Relaxed structures from a DFT study of interstitial N in ZnO (P63mc)

They can include metastable forms and reference structures, such as a clean host or a free molecule. Learned potentials proposed many of the starting structures, and made any amorphous part.

A periodic cell (NO36Zn36, charge -3), relaxed in r2SCAN:
73
Lattice="9.7064 0 0 4.8532 8.406 0 0 0 10.4233" pbc="T T T"
Zn 3.234 1.863 0.001
Zn 6.241 7.594 0.089
N 9.391 0.088 0.978
O 11.322 4.665 1.941
O 3.262 1.879 1.973
O 6.523 1.862 1.951
O 4.864 4.727 1.959
O 8.121 4.657 1.963
O 9.737 7.455 1.964
O 6.694 7.392 2.073
Zn 8.243 0.851 2.446
Zn 6.478 3.748 2.546
Zn 4.858 6.735 2.455
Zn 1.602 0.866 2.558
Zn 4.893 0.918 2.551
Zn 3.245 3.766 2.569
Zn 9.718 3.877 2.744
Zn 8.198 6.473 2.704
O 9.805 2.024 2.805
Zn 11.18 6.429 2.767
O 12.783 7.344 2.854
O 4.863 0.906 4.528
O 6.498 3.768 4.521
O 1.771 0.89 4.621
O 3.231 3.755 4.557
O 4.975 6.507 4.567
O 9.706 3.884 4.75
O 8.143 6.511 4.661
O 8.069 0.974 4.755
O 11.168 6.446 4.777
Zn 9.78 1.894 4.932
Zn 12.928 7.424 4.908
Zn 6.454 1.899 5.102
Zn 4.874 4.686 5.136
Zn 3.302 1.893 5.193
Zn 6.513 7.463 5.178
Zn 8.055 4.678 5.327
Zn 9.68 7.515 5.334
Zn 11.365 4.633 5.377
O 9.768 1.886 7.018
O 12.924 7.396 6.989
O 6.36 1.924 7.066
O 4.859 4.613 7.108
O 3.288 1.893 7.159
O 6.498 7.459 7.151
O 11.329 4.648 7.349
O 8.079 4.666 7.301
O 9.682 7.481 7.309
Zn 8.071 0.929 7.368
Zn 4.837 6.524 7.636
Zn 1.63 0.942 7.687
Zn 9.691 3.643 7.835
Zn 6.444 3.704 7.847
Zn 11.366 6.571 7.811
Zn 4.87 0.963 7.868
Zn 3.278 3.723 7.851
Zn 8.036 6.55 7.917
O 7.915 1.034 9.295
O 1.735 0.98 9.618
O 4.882 6.411 9.555
O 4.867 0.933 9.833
O 9.701 3.625 9.839
O 3.25 3.739 9.817
O 6.479 3.725 9.815
O 11.37 6.559 9.813
O 8.036 6.561 9.87
Zn 13.007 7.593 10.248
Zn 9.615 1.667 10.299
Zn 6.555 1.824 10.39
Zn 4.872 4.702 10.412
Zn 8.104 4.675 10.412
Zn 11.312 4.657 10.393
Zn 9.696 7.457 10.418

A periodic cell (NO36Zn36, charge -1), relaxed in r2SCAN:
73
Lattice="9.7064 0 0 4.8532 8.406 0 0 0 10.4233" pbc="T T T"
Zn 6.523 1.919 0.011
Zn 9.749 1.96 0.024
Zn 8.149 4.719 0.017
Zn 9.797 7.531 0.01
Zn 3.268 1.974 0.051
Zn 4.911 4.776 0.054
Zn 11.416 4.865 0.146
O 12.554 6.229 1.788
N 13.346 7.493 1.766
O 9.643 1.75 1.98
O 6.496 1.833 1.985
O 3.276 1.977 2.016
O 11.097 4.369 2.04
O 5.004 4.654 2.013
O 8.083 4.673 1.995
O 9.712 7.504 1.99
O 6.664 7.563 1.957
Zn 8.023 0.735 2.596
Zn 1.652 1.013 2.575
Zn 4.841 0.968 2.607
Zn 6.52 3.668 2.635
Zn 3.24 3.941 2.554
Zn 8.13 6.521 2.619
Zn 5.089 6.555 2.609
Zn 9.521 3.537 2.69
Zn 10.964 6.245 2.769
O 8.084 0.935 4.596
O 1.644 0.983 4.569
O 4.848 0.971 4.592
O 6.51 3.745 4.609
O 3.248 3.799 4.563
O 4.936 6.55 4.596
O 8.128 6.55 4.598
O 9.68 3.729 4.651
O 11.282 6.525 4.671
Zn 12.971 7.443 5.122
Zn 9.708 1.846 5.219
Zn 3.246 1.943 5.203
Zn 6.482 1.878 5.211
Zn 4.881 4.681 5.194
Zn 6.528 7.534 5.2
Zn 11.324 4.63 5.256
Zn 8.096 4.699 5.271
Zn 9.703 7.538 5.261
O 12.987 7.504 7.115
O 3.257 1.938 7.19
O 6.47 1.906 7.181
O 9.744 1.913 7.187
O 4.877 4.683 7.168
O 8.108 4.708 7.237
O 11.347 4.694 7.214
O 6.534 7.541 7.169
O 9.716 7.532 7.216
Zn 8.104 0.968 7.746
Zn 4.907 6.568 7.731
Zn 1.649 0.989 7.839
Zn 4.856 0.989 7.847
Zn 6.481 3.763 7.844
Zn 11.357 6.582 7.767
Zn 3.26 3.794 7.881
Zn 9.733 3.768 7.873
Zn 8.112 6.578 7.853
O 8.137 1.082 9.693
O 4.986 6.567 9.673
O 11.393 6.658 9.709
O 1.667 1.015 9.807
O 4.872 1.009 9.819
O 3.279 3.841 9.846
O 6.516 3.792 9.81
O 9.794 3.834 9.827
O 8.163 6.593 9.814
Zn 13.081 7.599 10.278
Zn 6.524 7.537 10.42

A periodic cell (NO36Zn36, charge +1, atomic moments summing to 1.6 μB), relaxed in r2SCAN:
73
Lattice="9.7064 0 0 4.8532 8.406 0 0 0 10.4233" pbc="T T T"
O 12.48 7.234 1.521
O 11.338 4.631 1.947
O 9.677 7.493 1.946
O 3.289 1.892 1.956
O 6.516 1.872 1.965
O 9.773 1.905 1.954
O 4.881 4.7 1.965
O 8.106 4.676 1.965
O 6.536 7.502 1.956
N 13.373 7.719 2.285
Zn 4.884 0.946 2.584
Zn 1.68 0.963 2.582
Zn 3.267 3.744 2.589
Zn 6.484 3.74 2.581
Zn 9.714 3.743 2.592
Zn 8.099 6.534 2.596
Zn 11.017 6.358 2.705
Zn 8.152 1.247 2.757
Zn 5.15 6.429 2.755
O 1.657 0.956 4.555
O 4.895 0.961 4.554
O 3.282 3.755 4.558
O 6.508 3.757 4.553
O 9.743 3.764 4.56
O 8.131 6.552 4.564
O 11.361 6.557 4.586
O 8.13 0.995 4.674
O 4.924 6.542 4.673
Zn 3.276 1.888 5.197
Zn 6.47 1.915 5.241
Zn 9.797 1.916 5.245
Zn 4.894 4.646 5.242
Zn 8.122 4.687 5.206
Zn 11.377 4.659 5.206
Zn 6.556 7.524 5.242
Zn 9.724 7.52 5.205
Zn 12.988 7.499 5.204
O 3.263 1.877 7.167
O 6.471 1.889 7.197
O 9.755 1.886 7.199
O 11.35 4.641 7.159
O 4.877 4.655 7.199
O 8.11 4.675 7.175
O 6.513 7.495 7.197
O 9.696 7.5 7.157
O 12.96 7.481 7.202
Zn 8.11 0.987 7.741
Zn 4.91 6.526 7.744
Zn 11.291 6.516 7.686
Zn 4.864 0.945 7.825
Zn 1.66 0.95 7.83
Zn 3.258 3.729 7.824
Zn 6.5 3.747 7.834
Zn 9.722 3.751 7.824
Zn 8.113 6.533 7.822
O 8.117 0.964 9.741
O 4.892 6.544 9.745
O 11.258 6.498 9.658
O 1.648 0.949 9.798
O 4.886 0.945 9.796
O 6.496 3.748 9.803
O 9.721 3.741 9.79
O 3.263 3.756 9.795
O 8.101 6.545 9.788
Zn 12.911 7.454 9.9
Zn 3.267 1.885 10.408
Zn 6.505 1.878 10.402
Zn 9.734 1.876 10.4
Zn 4.881 4.689 10.402
Zn 8.118 4.685 10.405
Zn 11.342 4.676 10.39
Zn 6.494 7.489 10.401
Zn 9.72 7.481 10.39

A periodic cell (NO36Zn36, charge +3), relaxed in r2SCAN:
73
Lattice="9.7064 0 0 4.8532 8.406 0 0 0 10.4233" pbc="T T T"
Zn 4.862 4.674 0.001
Zn 9.714 7.471 0.004
Zn 12.934 7.452 0.001
N 9.744 0.748 0.836
O 9.741 1.457 1.761
O 6.49 1.85 1.978
O 3.225 1.851 1.977
O 8.087 4.612 1.962
O 11.328 4.612 1.964
O 4.856 4.658 1.971
O 9.71 7.449 1.984
O 6.478 7.469 1.993
O 12.944 7.468 1.996
Zn 4.857 0.919 2.583
Zn 3.263 3.723 2.615
Zn 6.445 3.721 2.615
Zn 4.855 6.493 2.627
Zn 8.098 6.484 2.572
Zn 11.322 6.487 2.573
Zn 9.706 4.068 2.771
Zn 2.062 0.69 2.915
Zn 7.668 0.695 2.904
O 8.099 6.544 4.538
O 11.332 6.545 4.541
O 4.863 0.931 4.557
O 3.252 3.729 4.572
O 6.47 3.731 4.573
O 9.713 3.721 4.643
O 4.867 6.529 4.58
O 1.64 0.922 4.741
O 8.09 0.922 4.732
Zn 4.861 4.668 5.23
Zn 8.045 4.692 5.209
Zn 11.385 4.692 5.209
Zn 9.716 7.47 5.211
Zn 3.317 1.917 5.276
Zn 6.419 1.915 5.27
Zn 9.718 1.873 5.286
Zn 6.478 7.383 5.271
Zn 12.962 7.382 5.267
O 3.261 1.881 7.23
O 6.429 1.883 7.223
O 4.85 4.66 7.191
O 8.034 4.699 7.163
O 11.373 4.696 7.161
O 6.458 7.421 7.224
O 12.948 7.421 7.219
O 9.704 7.466 7.184
O 9.698 1.882 7.344
Zn 1.708 0.863 7.667
Zn 7.975 0.861 7.674
Zn 9.704 3.921 7.673
Zn 6.449 3.749 7.84
Zn 3.247 3.751 7.841
Zn 8.099 6.539 7.841
Zn 11.306 6.537 7.84
Zn 4.846 0.905 7.858
Zn 4.846 6.491 7.862
Zn 9.696 1.967 9.46
O 9.713 3.837 9.7
O 4.857 0.932 9.827
O 8.063 0.941 9.751
O 1.643 0.955 9.764
O 3.24 3.742 9.808
O 6.479 3.737 9.808
O 4.86 6.555 9.831
O 8.09 6.55 9.815
O 11.334 6.551 9.813
Zn 3.266 1.9 10.421
Zn 6.457 1.892 10.422
Zn 8.086 4.671 10.405
Zn 11.34 4.674 10.407
Zn 6.493 7.451 10.419

A periodic cell (NO36Zn36, charge -2, atomic moments summing to 0.8 μB), relaxed in r2SCAN:
73
Lattice="9.7064 0 0 4.8532 8.406 0 0 0 10.4233" pbc="T T T"
Zn 3.21 1.854 0.017
Zn 8.082 4.667 0.001
Zn 9.588 1.657 0.121
Zn 6.223 7.478 0.118
N 14.05 8.116 1.065
O 6.558 1.867 1.947
O 4.906 4.741 1.948
O 3.33 1.919 1.981
O 8.13 4.693 1.978
O 11.365 4.711 1.951
O 9.764 7.482 1.952
O 9.856 2.063 2.092
O 6.711 7.497 2.09
Zn 8.242 0.871 2.495
Zn 6.506 3.746 2.549
Zn 4.894 6.692 2.503
Zn 4.931 0.938 2.566
Zn 1.675 0.966 2.576
Zn 3.281 3.798 2.563
Zn 9.746 3.845 2.684
Zn 8.203 6.516 2.683
Zn 11.202 6.466 2.761
O 12.818 7.376 2.944
O 4.878 0.932 4.55
O 3.252 3.757 4.548
O 6.52 3.76 4.524
O 1.704 0.98 4.571
O 8.153 1.055 4.586
O 9.732 3.793 4.649
O 4.999 6.53 4.6
O 8.153 6.528 4.646
O 11.188 6.458 4.778
Zn 12.951 7.472 4.964
Zn 6.506 1.889 5.119
Zn 9.785 1.899 5.149
Zn 4.896 4.684 5.121
Zn 3.3 1.904 5.206
Zn 6.545 7.522 5.16
Zn 11.368 4.625 5.32
Zn 8.102 4.675 5.272
Zn 9.691 7.528 5.322
O 12.912 7.453 7.005
O 6.411 1.895 7.091
O 9.755 1.878 7.129
O 4.85 4.602 7.092
O 6.509 7.505 7.137
O 3.24 1.869 7.18
O 8.087 4.666 7.25
O 11.315 4.62 7.287
O 9.662 7.483 7.289
Zn 8.079 0.936 7.566
Zn 4.853 6.525 7.564
Zn 11.331 6.537 7.736
Zn 1.616 0.93 7.84
Zn 4.859 0.961 7.84
Zn 3.267 3.723 7.838
Zn 6.448 3.719 7.825
Zn 9.681 3.674 7.904
Zn 8.027 6.54 7.908
O 7.994 1.024 9.482
O 4.873 6.408 9.482
O 11.274 6.508 9.735
O 1.614 0.935 9.793
O 4.839 0.933 9.809
O 3.229 3.724 9.807
O 6.457 3.727 9.794
O 9.674 3.645 9.865
O 7.993 6.554 9.866
Zn 12.893 7.443 10.18
Zn 6.504 1.842 10.394
Zn 11.284 4.631 10.408
Zn 4.85 4.71 10.393
Zn 9.65 7.455 10.407

A periodic cell (NO36Zn36, atomic moments summing to 0.8 μB), relaxed in r2SCAN:
73
Lattice="9.7064 0 0 4.8532 8.406 0 0 0 10.4233" pbc="T T T"
O 12.401 7.168 1.429
O 3.276 1.888 1.965
O 6.497 1.896 1.969
O 9.767 1.918 1.958
O 11.314 4.606 1.962
O 4.896 4.673 1.969
O 8.104 4.676 1.971
O 6.544 7.495 1.957
O 9.644 7.488 1.961
N 13.312 7.685 2.306
Zn 4.884 0.942 2.575
Zn 1.653 0.951 2.577
Zn 6.493 3.743 2.609
Zn 9.696 3.732 2.616
Zn 3.263 3.752 2.577
Zn 8.079 6.525 2.616
Zn 8.125 1.129 2.704
Zn 11.087 6.4 2.661
Zn 5.039 6.468 2.7
O 1.669 0.963 4.56
O 4.901 0.967 4.555
O 3.29 3.757 4.556
O 6.518 3.761 4.581
O 9.744 3.776 4.584
O 8.141 6.548 4.584
O 11.368 6.562 4.578
O 8.14 1.026 4.688
O 4.958 6.534 4.685
Zn 13.02 7.515 5.141
Zn 3.284 1.893 5.198
Zn 6.486 1.911 5.241
Zn 9.798 1.919 5.238
Zn 4.9 4.659 5.239
Zn 8.126 4.69 5.236
Zn 11.385 4.672 5.192
Zn 6.56 7.524 5.234
Zn 9.738 7.52 5.191
O 11.357 4.638 7.147
O 9.696 7.508 7.146
O 3.271 1.882 7.172
O 6.476 1.891 7.205
O 9.765 1.892 7.201
O 4.88 4.655 7.204
O 8.115 4.679 7.203
O 6.524 7.503 7.199
O 12.967 7.482 7.157
Zn 8.121 0.972 7.733
Zn 4.906 6.538 7.733
Zn 11.307 6.525 7.65
Zn 4.871 0.944 7.832
Zn 1.664 0.954 7.833
Zn 3.259 3.736 7.831
Zn 6.5 3.747 7.844
Zn 9.736 3.752 7.833
Zn 8.12 6.545 7.832
O 11.236 6.486 9.601
O 8.123 0.964 9.721
O 4.897 6.547 9.722
O 4.89 0.946 9.801
O 1.652 0.952 9.799
O 6.496 3.747 9.81
O 9.727 3.744 9.795
O 3.265 3.759 9.8
O 8.106 6.55 9.794
Zn 12.901 7.446 9.987
Zn 3.271 1.887 10.418
Zn 6.521 1.87 10.416
Zn 9.729 1.875 10.413
Zn 4.882 4.705 10.415
Zn 8.119 4.687 10.413
Zn 11.349 4.699 10.41
Zn 6.488 7.486 10.412
Zn 9.743 7.477 10.41

A periodic cell (NO36Zn36, charge +1, atomic moments summing to 1.6 μB), relaxed in r2SCAN:
73
Lattice="9.7064 0 0 4.8532 8.406 0 0 0 10.4233" pbc="T T T"
Zn 11.338 4.694 0.036
Zn 6.471 7.488 0.016
O 3.236 1.888 1.927
O 6.559 1.94 1.857
O 9.714 7.49 1.928
O 9.731 1.905 1.964
O 4.858 4.69 1.97
O 8.115 4.705 1.962
O 11.335 4.696 2.005
O 6.47 7.49 1.985
O 12.949 7.498 1.97
Zn 4.917 0.989 2.209
Zn 1.627 0.952 2.576
Zn 8.116 0.962 2.556
Zn 3.246 3.744 2.572
Zn 6.49 3.779 2.555
Zn 9.71 3.761 2.599
Zn 4.853 6.555 2.603
Zn 8.096 6.569 2.576
Zn 11.328 6.573 2.578
N 5.234 1.174 4.216
O 8.127 0.941 4.541
O 6.487 3.792 4.539
O 1.554 0.94 4.554
O 3.245 3.742 4.562
O 9.724 3.767 4.582
O 4.841 6.545 4.574
O 8.049 6.515 4.555
O 11.326 6.566 4.566
O 4.329 0.648 4.93
Zn 9.691 1.904 5.202
Zn 4.861 4.688 5.2
Zn 8.095 4.675 5.203
Zn 11.351 4.699 5.192
Zn 6.453 7.482 5.193
Zn 12.955 7.492 5.201
Zn 6.726 2.033 5.275
Zn 2.876 2.055 5.386
Zn 9.68 7.097 5.386
O 6.462 1.881 7.177
O 9.699 1.899 7.17
O 4.851 4.686 7.168
O 8.095 4.684 7.17
O 11.329 4.688 7.163
O 6.468 7.494 7.166
O 12.942 7.485 7.168
O 3.199 1.907 7.277
O 9.708 7.446 7.277
Zn 1.567 0.926 7.848
Zn 4.835 0.938 7.803
Zn 8.1 0.934 7.802
Zn 6.465 3.772 7.802
Zn 9.712 3.763 7.823
Zn 8.036 6.534 7.848
Zn 4.854 6.554 7.804
Zn 3.239 3.798 7.854
Zn 11.366 6.533 7.851
O 1.617 0.943 9.801
O 8.129 0.949 9.76
O 4.874 0.965 9.789
O 3.251 3.784 9.81
O 6.489 3.795 9.759
O 9.734 3.768 9.789
O 4.866 6.565 9.775
O 8.083 6.56 9.801
O 11.356 6.551 9.808
Zn 6.527 1.923 10.308
Zn 3.226 1.906 10.355
Zn 9.723 1.906 10.42
Zn 4.878 4.71 10.421
Zn 8.116 4.691 10.416
Zn 9.72 7.473 10.357
Zn 12.97 7.5 10.419

A periodic cell (NO36Zn36, atomic moments summing to 0.7 μB), relaxed in r2SCAN:
73
Lattice="9.7064 0 0 4.8532 8.406 0 0 0 10.4233" pbc="T T T"
Zn 3.211 1.776 0.047
Zn 4.888 4.683 0.041
Zn 9.637 7.47 0.045
Zn 12.976 7.484 0.042
O 9.683 1.822 1.947
O 11.302 4.641 1.855
O 8.048 4.651 1.947
O 6.447 7.444 1.949
O 3.206 1.81 2.003
O 6.434 1.828 1.956
O 4.856 4.662 1.995
O 9.655 7.451 2.001
O 12.941 7.457 1.996
Zn 3.207 3.715 2.497
Zn 9.689 3.712 2.495
Zn 11.299 6.496 2.504
Zn 1.577 0.893 2.613
Zn 4.83 0.903 2.631
Zn 8.058 0.92 2.599
Zn 6.455 3.69 2.593
Zn 4.839 6.521 2.619
Zn 8.045 6.503 2.61
O 3.248 3.714 4.481
O 9.657 3.694 4.455
O 11.319 6.533 4.483
O 1.598 0.915 4.582
O 4.827 0.904 4.599
O 8.065 0.914 4.562
O 6.459 3.69 4.557
O 4.85 6.517 4.585
O 8.072 6.51 4.58
Zn 11.32 4.644 5.024
Zn 6.456 1.836 5.199
Zn 3.21 1.878 5.177
Zn 9.681 1.867 5.172
Zn 4.846 4.636 5.166
Zn 8.083 4.628 5.167
Zn 9.711 7.423 5.177
Zn 12.922 7.448 5.165
Zn 6.465 7.455 5.213
N 10.922 4.451 6.9
O 9.642 1.77 7.143
O 4.884 4.643 7.139
O 7.966 4.644 7.136
O 12.945 7.489 7.137
O 3.203 1.845 7.164
O 6.419 1.817 7.18
O 9.684 7.422 7.164
O 6.456 7.454 7.181
Zn 1.573 0.916 7.787
Zn 4.796 0.876 7.783
Zn 8.045 0.91 7.818
Zn 9.468 3.596 7.824
Zn 6.438 3.676 7.817
Zn 4.822 6.506 7.764
Zn 8.056 6.486 7.786
O 11.794 4.903 7.856
Zn 3.515 3.564 7.973
Zn 11.331 6.815 7.963
O 1.6 0.9 9.764
O 4.825 0.9 9.757
O 8.069 0.924 9.785
O 6.46 3.705 9.785
O 9.674 3.699 9.77
O 4.828 6.514 9.751
O 8.07 6.51 9.764
O 3.316 3.645 9.914
O 11.303 6.624 9.907
Zn 11.346 4.663 10.251
Zn 6.436 1.835 10.41
Zn 9.702 1.839 10.409
Zn 8.078 4.652 10.41
Zn 6.45 7.439 10.396

A periodic cell (NO70Zn70, charge +1, atomic moments summing to 1.6 μB), relaxed in r2SCAN:
141
Lattice="9.7064 5.604 -5.2116 3.2355 11.208 5.2116 11.3242 -2.802 5.2116" pbc="T T T"
O 7.607 4.414 -3.66
O 11.426 4.687 -3.237
O 9.771 7.552 -3.239
N 8.502 4.907 -2.904
Zn 11.355 6.557 -2.595
Zn 6.096 3.523 -2.51
Zn 10.025 3.614 -2.458
Zn 8.144 6.876 -2.455
O 1.612 0.931 -0.633
O 6.47 3.737 -0.635
O 12.959 3.748 -0.628
O 16.191 3.726 -0.632
O 11.331 6.546 -0.62
O 14.557 6.537 -0.627
O 12.938 9.341 -0.627
O 9.723 9.353 -0.628
O 11.321 12.161 -0.633
O 9.757 3.722 -0.545
O 8.102 6.591 -0.543
Zn 9.702 1.834 0.046
Zn 3.23 1.865 -0.005
Zn 6.468 1.851 0.021
Zn 12.923 1.879 -0.01
Zn 4.837 4.679 0.023
Zn 8.107 4.681 -0.024
Zn 14.583 4.675 0.006
Zn 17.803 4.66 -0.006
Zn 6.439 7.488 0.048
Zn 12.956 7.482 0.014
Zn 16.17 7.477 -0.007
Zn 8.087 10.257 -0.008
Zn 11.338 10.294 0.006
Zn 14.56 10.266 -0.007
Zn 12.936 13.088 -0.008
Zn 11.376 4.702 0.053
Zn 9.757 7.507 0.056
O 4.9 -0.913 1.969
O 3.25 1.877 1.969
O 6.471 1.88 1.983
O 9.684 1.863 2.005
O 12.89 1.889 1.962
O 16.072 1.867 1.951
O 1.658 4.701 1.969
O 4.862 4.666 1.984
O 8.091 4.673 1.951
O 11.329 4.682 2.014
O 14.576 4.674 1.982
O 17.808 4.669 1.981
O 6.455 7.459 2.007
O 9.718 7.472 2.016
O 12.939 7.471 1.991
O 16.16 7.477 1.972
O 19.408 7.46 1.974
O 8.08 10.222 1.964
O 11.335 10.288 1.982
O 14.554 10.258 1.972
O 17.792 10.274 1.966
O 9.653 12.991 1.951
O 12.947 13.087 1.979
O 16.164 13.08 1.973
Zn 4.857 0.946 2.61
Zn 8.069 0.937 2.629
Zn 11.303 0.94 2.616
Zn 14.456 0.926 2.604
Zn 3.246 3.734 2.61
Zn 6.484 3.745 2.603
Zn 9.699 3.739 2.597
Zn 12.956 3.746 2.606
Zn 16.183 3.728 2.606
Zn 4.845 6.522 2.629
Zn 8.087 6.532 2.598
Zn 11.334 6.544 2.645
Zn 14.554 6.539 2.617
Zn 17.768 6.565 2.595
Zn 21.071 6.625 2.606
Zn 6.464 9.322 2.616
Zn 9.721 9.349 2.606
Zn 12.939 9.336 2.617
Zn 16.181 9.342 2.595
Zn 19.394 9.329 2.596
Zn 8.029 12.06 2.604
Zn 14.569 12.106 2.595
Zn 17.775 12.133 2.596
Zn 11.319 12.151 2.605
Zn 16.273 14.937 2.607
O 9.713 -1.85 4.537
O 3.253 9.338 4.538
O 20.933 12.086 4.462
O 8.08 0.924 4.602
O 11.324 0.935 4.588
O 14.562 0.931 4.576
O 6.47 3.736 4.578
O 9.695 3.727 4.573
O 12.953 3.732 4.577
O 16.188 3.727 4.578
O 4.84 6.537 4.601
O 8.075 6.534 4.573
O 11.326 6.539 4.623
O 14.56 6.542 4.598
O 17.792 6.525 4.571
O 6.471 9.341 4.588
O 12.945 9.339 4.599
O 16.18 9.342 4.571
O 19.387 9.316 4.572
O 9.709 9.351 4.577
O 8.087 12.146 4.576
O 14.545 12.147 4.569
O 17.759 12.135 4.572
O 11.32 12.156 4.577
Zn 22.59 13.043 4.712
Zn 11.327 -0.933 5.203
Zn 9.701 1.866 5.205
Zn 12.942 1.869 5.207
Zn 11.319 4.646 5.182
Zn 8.087 4.67 5.2
Zn 14.568 4.665 5.197
Zn 6.465 7.47 5.204
Zn 9.683 7.479 5.182
Zn 12.947 7.475 5.226
Zn 16.19 7.483 5.193
Zn 4.854 10.277 5.205
Zn 8.09 10.274 5.206
Zn 11.324 10.284 5.197
Zn 14.575 10.281 5.193
Zn 17.792 10.275 5.211
Zn 21.001 10.254 5.178
Zn 19.38 13.062 5.179
O 11.313 4.626 7.157
O 14.573 4.66 7.173
O 9.662 7.486 7.157
O 12.934 7.469 7.234
O 16.199 7.481 7.17
O 11.321 10.293 7.173
O 14.577 10.291 7.17
O 17.785 10.27 7.189
Zn 11.254 6.498 7.692
Zn 14.604 6.521 7.744
Zn 12.948 9.389 7.743
Zn 12.949 3.757 7.809
Zn 9.728 9.337 7.81
Zn 16.168 9.336 7.815

A periodic cell (NO70Zn70, atomic moments summing to 0.8 μB), relaxed in r2SCAN:
141
Lattice="9.7064 5.604 -5.2116 3.2355 11.208 5.2116 11.3242 -2.802 5.2116" pbc="T T T"
O 7.532 4.36 -3.764
O 11.437 4.675 -3.233
O 9.765 7.571 -3.235
N 8.457 4.885 -2.898
Zn 6.191 3.578 -2.565
Zn 11.323 6.54 -2.609
Zn 9.901 3.663 -2.511
Zn 8.123 6.747 -2.507
O 6.468 3.735 -0.65
O 1.606 0.928 -0.629
O 12.981 3.74 -0.625
O 16.207 3.722 -0.635
O 11.335 6.547 -0.626
O 14.564 6.538 -0.633
O 12.942 9.348 -0.634
O 9.727 9.374 -0.625
O 11.325 12.177 -0.635
O 9.778 3.715 -0.53
O 8.105 6.615 -0.527
Zn 8.12 4.691 -0.082
Zn 9.709 1.843 0.022
Zn 3.222 1.861 0.001
Zn 6.468 1.863 0.003
Zn 12.939 1.872 -0.006
Zn 4.847 4.672 0.002
Zn 11.381 4.691 0.026
Zn 14.6 4.673 0.002
Zn 17.822 4.652 0.004
Zn 6.45 7.492 0.023
Zn 9.752 7.514 0.028
Zn 12.954 7.483 -0.002
Zn 16.18 7.478 -0.019
Zn 8.09 10.273 -0.005
Zn 11.345 10.31 0
Zn 14.566 10.276 -0.018
Zn 12.94 13.108 0.004
O 8.087 4.671 1.922
O 17.799 10.279 1.949
O 4.9 -0.923 1.971
O 3.239 1.872 1.974
O 6.466 1.875 1.972
O 9.684 1.855 1.992
O 12.891 1.88 1.964
O 16.051 1.862 1.957
O 1.649 4.708 1.971
O 4.856 4.664 1.972
O 11.342 4.683 2
O 14.581 4.675 1.977
O 17.796 4.697 1.979
O 6.447 7.462 1.994
O 9.725 7.483 2.002
O 12.95 7.478 1.977
O 16.17 7.484 1.961
O 19.411 7.483 1.961
O 8.073 10.227 1.965
O 11.337 10.292 1.975
O 14.565 10.264 1.961
O 9.638 12.975 1.957
O 12.963 13.065 1.978
O 16.183 13.072 1.961
Zn 4.849 0.939 2.6
Zn 8.067 0.93 2.615
Zn 11.3 0.933 2.609
Zn 14.464 0.917 2.611
Zn 3.237 3.734 2.599
Zn 6.487 3.746 2.584
Zn 9.7 3.743 2.561
Zn 12.962 3.74 2.593
Zn 16.196 3.719 2.592
Zn 4.838 6.523 2.615
Zn 8.09 6.532 2.562
Zn 11.338 6.547 2.614
Zn 14.565 6.541 2.599
Zn 17.787 6.57 2.591
Zn 21.055 6.618 2.609
Zn 6.457 9.322 2.61
Zn 12.945 9.346 2.599
Zn 16.188 9.348 2.584
Zn 19.404 9.346 2.596
Zn 9.719 9.357 2.593
Zn 8.026 12.07 2.611
Zn 14.582 12.121 2.592
Zn 17.793 12.135 2.596
Zn 11.318 12.168 2.592
Zn 16.258 14.928 2.61
O 20.917 12.078 4.397
O 9.721 -1.849 4.519
O 9.699 3.729 4.543
O 8.079 6.536 4.544
O 3.259 9.344 4.519
O 8.086 0.921 4.588
O 11.324 0.933 4.58
O 14.555 0.927 4.583
O 6.476 3.74 4.564
O 12.962 3.726 4.564
O 16.19 3.728 4.57
O 4.841 6.544 4.588
O 11.327 6.54 4.596
O 14.566 6.54 4.58
O 17.795 6.544 4.566
O 6.469 9.342 4.581
O 12.947 9.345 4.58
O 16.185 9.347 4.559
O 19.396 9.33 4.569
O 9.707 9.363 4.564
O 8.08 12.143 4.583
O 14.562 12.142 4.567
O 17.775 12.135 4.568
O 11.321 12.157 4.57
Zn 22.58 13.036 4.791
Zn 11.319 -0.936 5.22
Zn 9.704 1.871 5.192
Zn 12.937 1.866 5.21
Zn 11.328 4.642 5.152
Zn 8.098 4.675 5.182
Zn 14.572 4.663 5.187
Zn 6.471 7.469 5.192
Zn 9.684 7.489 5.151
Zn 12.95 7.477 5.199
Zn 16.188 7.487 5.185
Zn 4.848 10.272 5.222
Zn 8.084 10.271 5.21
Zn 11.324 10.288 5.187
Zn 14.577 10.279 5.186
Zn 17.797 10.278 5.212
Zn 21.011 10.286 5.192
Zn 19.412 13.055 5.191
O 11.318 4.628 7.124
O 9.665 7.491 7.124
O 14.567 4.665 7.161
O 12.941 7.473 7.191
O 16.193 7.482 7.16
O 11.322 10.285 7.161
O 14.575 10.285 7.161
O 17.774 10.263 7.188
Zn 11.267 6.507 7.652
Zn 14.594 6.526 7.745
Zn 12.948 9.377 7.745
Zn 12.944 3.765 7.811
Zn 9.731 9.33 7.811
Zn 16.161 9.332 7.822
